Relaxed structures: Sc3In3HfSe8

In Sc3In3HfSe8, every Hf atom was replaced by Ti or Sn. Each began in the structure of Sc3In3HfSe8, and the atoms and the lattice relaxed within its symmetry.

Sc3In3HfSe8 (R-3m), relaxed in PBEsol (GPAW):
{"group": "R-3m", "cell": {"a": 7.619, "c": 22.554}, "sites": [["Hf", "3b", 0, 0, 0.5], ["In", "9e", 0, 0.5, 0], ["Sc", "9d", 0, 0.5, 0.5], ["Se", "6c", 0, 0, 0.2349], ["Se", "18h", 0.0029, 0.5014, 0.2353]]}

Sc3In3HfSe8 (R-3m), relaxed in BEEF-vdW (VASP):
{"group": "R-3m", "cell": {"a": 7.844, "c": 23.555}, "sites": [["Hf", "3b", 0, 0, 0.5], ["In", "9e", 0, 0.5, 0], ["Sc", "9d", 0, 0.5, 0.5], ["Se", "6c", 0, 0, 0.2314], ["Se", "18h", 0.004, 0.502, 0.2318]]}

Sc3In3TiSe8 (R-3m), relaxed in PBEsol (GPAW):
{"group": "R-3m", "cell": {"a": 7.553, "c": 22.27}, "sites": [["In", "9e", 0, 0.5, 0], ["Sc", "9d", 0, 0.5, 0.5], ["Se", "6c", 0, 0, 0.2359], ["Se", "18h", 0.0125, 0.5062, 0.2348], ["Ti", "3b", 0, 0, 0.5]]}

Sc3In3TiSe8 (R-3m), relaxed in BEEF-vdW (VASP):
{"group": "R-3m", "cell": {"a": 7.779, "c": 23.364}, "sites": [["In", "9e", 0, 0.5, 0], ["Sc", "9d", 0, 0.5, 0.5], ["Se", "6c", 0, 0, 0.2322], ["Se", "18h", 0.0123, 0.5062, 0.2311], ["Ti", "3b", 0, 0, 0.5]]}

Sc3In3SnSe8 (R-3m), relaxed in BEEF-vdW (VASP):
{"group": "R-3m", "cell": {"a": 7.975, "c": 23.108}, "sites": [["In", "9e", 0, 0.5, 0], ["Sc", "9d", 0, 0.5, 0.5], ["Se", "6c", 0, 0, 0.2324], ["Se", "18h", 0.0072, 0.5036, 0.7671], ["Sn", "3b", 0, 0, 0.5]]}
